Relaxed structures: CdHgZn3Te5

A uniaxial stress strained CdHgZn3Te5 along [001]. Positive strain is tensile. Indices refer to the conventional cell of the ordered crystal (Cm). The atoms and the rest of the lattice relaxed, so that the only stress is the imposed one.

CdHgZn3Te5 (Cm), relaxed in PBE+D4 (CP2K):
{"group": "Cm", "cell": {"a": 23.058, "b": 4.428, "c": 6.313, "beta": 105.85}, "sites": [["Cd", "2a", 0.3965, 0, 0.8975], ["Hg", "2a", 0.1039, 0.5, 0.1069], ["Te", "2a", 0.0996, 0, 0.8235], ["Te", "2a", 0.2069, 0.5, 0.4744], ["Te", "2a", 0.2939, 0, 0.0599], ["Te", "2a", 0.3999, 0.5, 0.6269], ["Te", "2a", 0.4994, 0, 0.2624], ["Zn", "2a", 0.2006, 0, 0.7039], ["Zn", "2a", 0.2997, 0.5, 0.2999], ["Zn", "2a", 0.4995, 0.5, 0.4946]]}

CdHgZn3Te5 (Cm), +1% uniaxial strain along [001], relaxed in PBEsol (VASP):
{"group": "Cm", "cell": {"a": 22.839, "b": 4.386, "c": 6.321, "beta": 106.06}, "sites": [["Cd", "2a", 0.103, 0.5, 0.1015], ["Hg", "2a", 0.3968, 0, 0.8946], ["Te", "2a", 0.0002, 0.5, 0.7354], ["Te", "2a", 0.1002, 0, 0.3732], ["Te", "2a", 0.2061, 0.5, 0.9409], ["Te", "2a", 0.2937, 0, 0.5282], ["Te", "2a", 0.3999, 0.5, 0.1744], ["Zn", "2a", 0, 0, 0.5026], ["Zn", "2a", 0.2009, 0, 0.7005], ["Zn", "2a", 0.2992, 0.5, 0.2987]]}

CdHgZn3Te5 (Cm), +1% uniaxial strain along [001], relaxed in PBE+D4 (CP2K):
{"group": "Cm", "cell": {"a": 23.007, "b": 4.409, "c": 6.375, "beta": 106.06}, "sites": [["Cd", "2a", 0.3961, 0, 0.8971], ["Hg", "2a", 0.1036, 0.5, 0.1053], ["Te", "2a", 0.0996, 0, 0.8227], ["Te", "2a", 0.2066, 0.5, 0.4736], ["Te", "2a", 0.2939, 0, 0.0609], ["Te", "2a", 0.4003, 0.5, 0.6275], ["Te", "2a", 0.4992, 0, 0.2613], ["Zn", "2a", 0.2009, 0, 0.7042], ["Zn", "2a", 0.2999, 0.5, 0.3033], ["Zn", "2a", 0.4998, 0.5, 0.4942]]}

CdHgZn3Te5 (Cm), +2% uniaxial strain along [001], relaxed in PBEsol (VASP):
{"group": "Cm", "cell": {"a": 22.778, "b": 4.369, "c": 6.384, "beta": 106.27}, "sites": [["Cd", "2a", 0.103, 0.5, 0.1016], ["Hg", "2a", 0.3969, 0, 0.8946], ["Te", "2a", 0.0002, 0.5, 0.7354], ["Te", "2a", 0.1002, 0, 0.3732], ["Te", "2a", 0.2061, 0.5, 0.941], ["Te", "2a", 0.2937, 0, 0.5283], ["Te", "2a", 0.3999, 0.5, 0.1742], ["Zn", "2a", 0, 0, 0.5026], ["Zn", "2a", 0.2009, 0, 0.7005], ["Zn", "2a", 0.2991, 0.5, 0.2986]]}

CdHgZn3Te5 (Cm), +2% uniaxial strain along [001], relaxed in PBE+D4 (CP2K):
{"group": "Cm", "cell": {"a": 22.926, "b": 4.396, "c": 6.438, "beta": 106.29}, "sites": [["Cd", "2a", 0.3967, 0, 0.8977], ["Hg", "2a", 0.1038, 0.5, 0.1075], ["Te", "2a", 0.0997, 0, 0.8247], ["Te", "2a", 0.207, 0.5, 0.4739], ["Te", "2a", 0.2938, 0, 0.0589], ["Te", "2a", 0.3999, 0.5, 0.6272], ["Te", "2a", 0.4994, 0, 0.2634], ["Zn", "2a", 0.2004, 0, 0.7024], ["Zn", "2a", 0.2996, 0.5, 0.2987], ["Zn", "2a", 0.4997, 0.5, 0.4955]]}

CdHgZn3Te5 (Cm), +3% uniaxial strain along [001], relaxed in PBEsol (VASP):
{"group": "Cm", "cell": {"a": 22.719, "b": 4.353, "c": 6.446, "beta": 106.48}, "sites": [["Cd", "2a", 0.3971, 0, 0.8983], ["Hg", "2a", 0.1031, 0.5, 0.1053], ["Te", "2a", 0.1001, 0, 0.826], ["Te", "2a", 0.2062, 0.5, 0.4716], ["Te", "2a", 0.294, 0, 0.0589], ["Te", "2a", 0.3998, 0.5, 0.6269], ["Te", "2a", 0.4997, 0, 0.2646], ["Zn", "2a", 0, 0, 0.4974], ["Zn", "2a", 0.2009, 0, 0.7016], ["Zn", "2a", 0.299, 0.5, 0.2994]]}

CdHgZn3Te5 (Cm), +3% uniaxial strain along [001], relaxed in PBE+D4 (CP2K):
{"group": "Cm", "cell": {"a": 22.866, "b": 4.38, "c": 6.501, "beta": 106.5}, "sites": [["Cd", "2a", 0.3968, 0, 0.8976], ["Hg", "2a", 0.1037, 0.5, 0.1075], ["Te", "2a", 0.0996, 0, 0.8249], ["Te", "2a", 0.207, 0.5, 0.4738], ["Te", "2a", 0.2939, 0, 0.0589], ["Te", "2a", 0.3999, 0.5, 0.6273], ["Te", "2a", 0.4994, 0, 0.2634], ["Zn", "2a", 0.2004, 0, 0.7025], ["Zn", "2a", 0.2995, 0.5, 0.2986], ["Zn", "2a", 0.4997, 0.5, 0.4955]]}

CdHgZn3Te5 (Cm), +3% uniaxial strain along [001], other dimensions held, relaxed in PBEsol (VASP):
{"group": "Cm", "cell": {"a": 22.952, "b": 4.403, "c": 6.446, "beta": 106.31}, "sites": [["Cd", "2a", 0.3972, 0, 0.8983], ["Hg", "2a", 0.1029, 0.5, 0.1046], ["Te", "2a", 0.1002, 0, 0.8261], ["Te", "2a", 0.206, 0.5, 0.4711], ["Te", "2a", 0.2942, 0, 0.0589], ["Te", "2a", 0.3998, 0.5, 0.627], ["Te", "2a", 0.4998, 0, 0.2649], ["Zn", "2a", 0.201, 0, 0.7018], ["Zn", "2a", 0.299, 0.5, 0.2997], ["Zn", "2a", 0.5, 0.5, 0.4976]]}

CdHgZn3Te5 (Cm), +3% uniaxial strain along [001], other dimensions held, relaxed in PBE+D4 (CP2K):
{"group": "Cm", "cell": {"a": 23.11, "b": 4.428, "c": 6.501, "beta": 106.32}, "sites": [["Cd", "2a", 0.397, 0, 0.8962], ["Hg", "2a", 0.1035, 0.5, 0.1004], ["Te", "2a", 0.0998, 0, 0.3748], ["Te", "2a", 0.2068, 0.5, 0.9403], ["Te", "2a", 0.2941, 0, 0.5294], ["Te", "2a", 0.3998, 0.5, 0.1723], ["Te", "2a", 0.4995, 0, 0.7351], ["Zn", "2a", 0.2007, 0, 0.6984], ["Zn", "2a", 0.2993, 0.5, 0.2999], ["Zn", "2a", 0.4995, 0.5, 0.5033]]}
